Relaxed structures: Na3OBr

In Na3OBr, one Br atom in 8 was replaced by S or Te. All runs used one cell of 40 atoms, in which the atoms and the lattice relaxed.

Na3OBr (Pm-3m), relaxed in PBE (VASP):
{"group": "Pm-3m", "cell": {"a": 4.61}, "sites": [["Br", "1a", 0, 0, 0], ["Na", "3c", 0, 0.5, 0.5], ["O", "1b", 0.5, 0.5, 0.5]]}

S substituting for Br in Na3OBr (Pm-3m), 1 in 8, spin-polarized, relaxed in PBE (VASP):
{"group": "Pm-3m", "cell": {"a": 9.194}, "sites": [["Br", "1b", 0.5, 0.5, 0.5], ["Br", "3c", 0, 0.5, 0.5], ["Br", "3d", 0, 0, 0.5], ["Na", "12i", 0, 0.2405, 0.2405], ["Na", "12j", 0.2476, 0.2476, 0.5], ["O", "8g", 0.2503, 0.2503, 0.2503], ["S", "1a", 0, 0, 0]]}

Te substituting for Br in Na3OBr (Pm-3m), 1 in 8, spin-polarized, relaxed in PBE (VASP):
{"group": "Pm-3m", "cell": {"a": 9.261}, "sites": [["Br", "1b", 0.5, 0.5, 0.5], ["Br", "3c", 0, 0.5, 0.5], ["Br", "3d", 0, 0, 0.5], ["Na", "12i", 0, 0.2477, 0.2477], ["Na", "12j", 0.2493, 0.2493, 0.5], ["O", "8g", 0.252, 0.252, 0.252], ["Te", "1a", 0, 0, 0]]}
